Relaxed structures: Hf3ZrO8

One point defect at a time was put into Hf3ZrO8: O vacancy (site 5 of 6); Hf vacancy (site 2 of 2); Zr interstitial. The perfect cell has 24 atoms. Its lattice was held, and the atoms relaxed.

A neutral O vacancy (site 5 of 6) in Hf3ZrO8 (Amm2), 24-atom cell, relaxed in PBE (VASP):
23
Lattice="0 7.1926 0 7.1959 0 0 -3.598 3.5963 -5.2417" pbc="T T T"
Hf 0.015 3.596 -5.223
Hf 3.583 3.596 -5.223
O -1.799 3.596 -4.272
O 1.799 3.596 -4.238
O -1.799 7.193 -4.193
O 1.799 7.193 -4.182
O -0.004 5.392 -3.633
O 3.602 5.392 -3.633
O -0.004 8.993 -3.633
O 3.602 8.993 -3.633
Hf -1.799 5.412 -2.647
Hf 1.799 5.451 -2.585
Hf 1.799 8.934 -2.585
Hf -1.799 8.973 -2.647
O 1.799 3.596 -1.608
O 5.397 3.596 -1.61
O 5.397 7.193 -1.598
O 0.084 1.765 -1.03
O 3.514 1.765 -1.03
O 0.084 5.428 -1.03
O 3.514 5.428 -1.03
Zr 0.018 3.596 -0.017
Zr 3.58 3.596 -0.017

A neutral Zr interstitial in Hf3ZrO8 (Amm2), 24-atom cell, relaxed in PBE (VASP):
25
Lattice="0 7.1926 0 7.1959 0 0 -3.598 3.5963 -5.2417" pbc="T T T"
O 1.799 3.507 -4.169
O -1.799 3.746 -4.236
O -1.799 7.074 -4.165
O 1.799 7.291 -4.135
O 0.055 5.37 -3.889
O 3.543 5.37 -3.889
O -0.077 9.018 -3.853
O 3.675 9.018 -3.853
Hf 1.799 5.398 -2.842
Hf -1.799 5.394 -2.727
Hf 1.799 8.984 -2.724
Hf 5.397 8.974 -2.609
O 5.397 3.543 -1.589
O 1.799 3.669 -1.599
O 1.799 7.113 -1.599
O 5.397 7.248 -1.535
O 0.093 1.777 -1.299
O 3.505 1.777 -1.299
O -0.133 5.411 -1.252
O 3.731 5.411 -1.252
Hf 3.698 0.099 -0.099
Hf 7.096 0.099 -0.099
Zr 3.695 3.5 -0.11
Zr 7.099 3.5 -0.11
Zr 1.799 5.382 -0.105
